Computed properties of Rb2SnBr5Cl (I4mm)

This crystal was derived from Rb2SnCl6 (Fm-3m) by replacing 83.3% of the Cl by Br in an ordered pattern.

Method
We optimised the atoms and lattice with plane-wave PBE, keeping the symmetry.

Computing times, on virtual CPUs of a shared Intel Xeon (Granite Rapids) server
Method | k-points | One run
PBE | 5×5×5 | 84 s on 1 CPU
One run is the wall time to compute the 9-atom cell from scratch, at fixed geometry with those k-points, plus any analysis of its bands, orbitals and charges, which differs between methods.

The formation energy's elemental references include the Br2 molecule.

Properties
Property | PBE
Band gap (eV) | 1.41
Formation energy (eV/atom) | −1.343
Volume per atom (Å³) | 36.22
Harmonic-mean electron mass (m_e) | 0.413
Long-wavelength refractive index | 1.78

In PBE the gap is direct; the valence edge is mainly Br p; the conduction edge is mainly Br p and Sn s.

Stability
At 0 K, PBE finds a vibration that is very soft or unstable.

Structure
The crystal is tetragonal (I4mm). Its primitive cell in POSCAR format:
Rb2SnBr5Cl
1.0
0 5.4398 5.4739
5.4739 0 5.4739
5.4739 5.4398 0
Br Cl Rb Sn
5 1 2 1
Direct
0.7584 0.2416 0.7584
0.2437 0.24 0.76
0.76 0.7563 0.2437
0.2437 0.7563 0.76
0.76 0.24 0.2437
0.2305 0.7695 0.2305
0.2508 0.2492 0.2508
0.7508 0.7492 0.7508
0.0021 0.9979 0.0021

Sn has 5 Br at 2.65 and 1 Cl at 2.48 Å.